Relaxed structures: Pt9Pd2Au

One point defect at a time was put into Pt9Pd2Au: Pd-on-Pt antisite (site 1 of 4); Pt vacancy (site 2 of 4); Pd-on-Pt antisite (site 2 of 4). The perfect cell has 24 atoms. Its lattice was held, and the atoms relaxed.

A neutral Pd-on-Pt antisite (site 1 of 4) in Pt9Pd2Au (P4/mmm), 24-atom cell, relaxed in r2SCAN:
{"group": "I4/mmm", "cell": {"a": 5.589, "c": 23.616}, "sites": [["Au", "4c", 0, 0.5, 0], ["Pd", "2a", 0, 0, 0], ["Pd", "8g", 0, 0.5, 0.1675], ["Pt", "2b", 0, 0, 0.5], ["Pt", "4e", 0, 0, 0.1672], ["Pt", "4e", 0, 0, 0.3314], ["Pt", "8f", 0.25, 0.25, 0.25], ["Pt", "16m", 0.2495, 0.2495, 0.4146]]}

A neutral Pd-on-Pt antisite (site 1 of 4) in Pt9Pd2Au (P4/mmm), 24-atom cell, relaxed in PBEsol:
{"group": "I4/mmm", "cell": {"a": 5.55, "c": 23.49}, "sites": [["Au", "4c", 0, 0.5, 0], ["Pd", "2a", 0, 0, 0], ["Pd", "8g", 0, 0.5, 0.1675], ["Pt", "2b", 0, 0, 0.5], ["Pt", "4e", 0, 0, 0.1672], ["Pt", "4e", 0, 0, 0.3318], ["Pt", "8f", 0.25, 0.25, 0.25], ["Pt", "16m", 0.2497, 0.2497, 0.4148]]}

A neutral Pt vacancy (site 2 of 4) in Pt9Pd2Au (P4/mmm), 24-atom cell, relaxed in r2SCAN:
{"group": "Fmmm", "cell": {"a": 7.904, "b": 7.904, "c": 23.616}, "sites": [["Au", "8c", 0, 0.25, 0.25], ["Pd", "16m", 0, 0.2412, 0.4212], ["Pt", "4a", 0, 0, 0], ["Pt", "8d", 0.25, 0, 0.25], ["Pt", "8e", 0.25, 0.25, 0], ["Pt", "8i", 0, 0, 0.1657], ["Pt", "8i", 0, 0, 0.3366], ["Pt", "16j", 0.25, 0.25, 0.1625], ["Pt", "16n", 0.2474, 0, 0.0804]]}

A neutral Pt vacancy (site 2 of 4) in Pt9Pd2Au (P4/mmm), 24-atom cell, relaxed in PBEsol:
{"group": "Fmmm", "cell": {"a": 7.85, "b": 7.85, "c": 23.49}, "sites": [["Au", "8c", 0, 0.25, 0.25], ["Pd", "16m", 0, 0.2421, 0.421], ["Pt", "4a", 0, 0, 0], ["Pt", "8d", 0.25, 0, 0.25], ["Pt", "8e", 0.25, 0.25, 0], ["Pt", "8i", 0, 0, 0.1654], ["Pt", "8i", 0, 0, 0.3366], ["Pt", "16j", 0.25, 0.25, 0.1627], ["Pt", "16n", 0.248, 0, 0.0805]]}

A neutral Pd-on-Pt antisite (site 2 of 4) in Pt9Pd2Au (P4/mmm), 24-atom cell, relaxed in r2SCAN:
{"group": "Fmmm", "cell": {"a": 7.904, "b": 7.904, "c": 23.616}, "sites": [["Au", "8c", 0, 0.25, 0.25], ["Pd", "4b", 0, 0, 0.5], ["Pd", "16m", 0, 0.2495, 0.4179], ["Pt", "4a", 0, 0, 0], ["Pt", "8d", 0.25, 0, 0.25], ["Pt", "8e", 0.25, 0.25, 0], ["Pt", "8i", 0, 0, 0.1655], ["Pt", "8i", 0, 0, 0.3356], ["Pt", "16j", 0.25, 0.25, 0.1644], ["Pt", "16n", 0.2488, 0, 0.0823]]}

A neutral Pd-on-Pt antisite (site 2 of 4) in Pt9Pd2Au (P4/mmm), 24-atom cell, relaxed in PBEsol:
{"group": "Fmmm", "cell": {"a": 7.85, "b": 7.85, "c": 23.49}, "sites": [["Au", "8c", 0, 0.25, 0.25], ["Pd", "4b", 0, 0, 0.5], ["Pd", "16m", 0, 0.2497, 0.4179], ["Pt", "4a", 0, 0, 0], ["Pt", "8d", 0.25, 0, 0.25], ["Pt", "8e", 0.25, 0.25, 0], ["Pt", "8i", 0, 0, 0.1654], ["Pt", "8i", 0, 0, 0.3355], ["Pt", "16j", 0.25, 0.25, 0.1645], ["Pt", "16n", 0.2492, 0, 0.0824]]}
